Crystal record: BaSrPI (R3m)

BaSrPI was modelled from BaSrNI (R3m; itself made from Sr2NH by substitution) by replacing N by P.

The geometry is from PBEsol (VASP, 520 eV cutoff) under symmetry constraints. Single-point runs followed with the hybrid HSE06@PBE (GPAW). Values from the machine-learned potential PET-OMAD-S and PBE (GPAW) follow a separate relaxation.

Computing times, on virtual CPUs of a shared server
Method | k-points | One run
PBEsol (VASP) | 8×8×8 | not given
PBE (GPAW) | 8×8×8 | 2.6 min on 6 CPUs
HSE06@PBE (GPAW) | 5×5×5 | 10 min on 4 CPUs
PET-OMAD-S | n/a | under 1 s on 1 CPU
One run is the wall time to compute the 4-atom cell from scratch, at fixed geometry with those k-points, plus any analysis of its bands, orbitals and charges, which differs between methods.

The HSE06@PBE k-mesh misses a band edge, which was reached by a step of 0.22 eV along the PBEsol bands. Spin-orbit coupling is left out of the properties listed below, though the crystal holds I. The formation energy's elemental references include the I2 molecule and orthorhombic P.

data_BaSrPI
_symmetry_space_group_name_H-M 'R3m'
_symmetry_Int_Tables_number 160
_cell_length_a 4.578
_cell_length_b 4.578
_cell_length_c 23.969
_cell_angle_alpha 90
_cell_angle_beta 90
_cell_angle_gamma 120
loop_
_atom_site_label
_atom_site_fract_x
_atom_site_fract_y
_atom_site_fract_z
P1 0 0 0.4957
Sr1 0 0 0.7668
I1 0 0 0.005
Ba1 0 0 0.2326

Ba has 3 I at 3.66 and 3 P at 3.13 Å; Sr has 3 I at 3.49 and 3 P at 3.03 Å.

At 0 K, PBEsol finds no imaginary vibration at the zone centre.

Band gap (eV): PBEsol gives 1.32, HSE06@PBE gives 2.14, PBE gives 1.55
Formation energy (eV/atom): PBEsol gives −1.507, PET-OMAD-S gives −1.487
Volume per atom (Å³): PBEsol gives 36.25, PET-OMAD-S gives 36.02, PBE gives 38.24
Bulk modulus (GPa): PET-OMAD-S gives 27
Harmonic-mean electron mass (m_e): PBEsol gives 0.440
Highest TO phonon at Γ (cm⁻¹): PBEsol gives 216, PET-OMAD-S gives 211

In PBEsol the gap is direct; the valence edge is mainly P p; the conduction edge is mainly Ba d and Sr d.